Trigonal AlIn3Ga4As8 from first principles

AlIn3Ga4As8 was built from InGaAs2 (P3m1; itself made from GaAs by substitution) by replacing 25% of the In by Al in an ordered pattern.

How was it computed?
We optimised the atoms and lattice with plane-wave PBE, keeping the symmetry. We then ran r2SCAN on the result. For comparison we relaxed it with the machine-learned potential PET-MAD-S 1.6.

Computing times, on virtual CPUs of a shared Intel Xeon (Granite Rapids) server
Method | k-points | One run
PBE | 4×4×4 | 3.9 min on 1 CPU
r2SCAN | 4×4×4 | 1.8 min on 1 CPU
PET-MAD-S 1.6 | n/a | under 1 s on 1 CPU
One run is the wall time to compute the 16-atom cell from scratch, at fixed geometry with those k-points, plus any analysis of its bands, orbitals and charges, which differs between methods.

Where are the atoms?
The crystal is trigonal (P3m1). Its primitive cell in extended XYZ format, in Å:
16
Lattice="0 0 6.8719 8.3332 0 0 -4.1666 7.2168 0" pbc="T T T"
Ga 2.054 1.22 3.438
Ga 0 4.777 3.438
Ga 6.279 1.22 3.438
Ga 4.167 4.811 3.432
As 0 2.406 2.516
As -2.075 6.019 2.68
As 4.167 2.396 2.68
As 2.075 6.019 2.68
As 1.982 1.261 5.939
As 0 4.694 5.939
As 6.352 1.261 5.939
As 4.167 4.811 5.907
Al 0 2.406 6.861
In -2.073 6.02 0.011
In 4.167 2.393 0.011
In 2.073 6.02 0.011

Al has 4 As at 2.47 to 2.53 Å; In has 4 As at 2.61 to 2.67 Å; Ga has 4 As at 2.48 to 2.54 Å.

What does the calculation predict?
Band gap (eV): PBE gives 0.00, r2SCAN gives 0.15
Formation energy (eV/atom): PBE gives −0.295, PET-MAD-S 1.6 gives −0.408
Volume per atom (Å³): PBE gives 25.83, PET-MAD-S 1.6 gives 24.92
Bulk modulus (GPa): PET-MAD-S 1.6 gives 60

It has no band gap in PBE. The tight-binding model GFN1-xTB has no result, as it failed a test of convergence.

What is known of its stability?
At 0 K, PET-MAD-S 1.6 finds no imaginary vibration in a supercell of 32 atoms.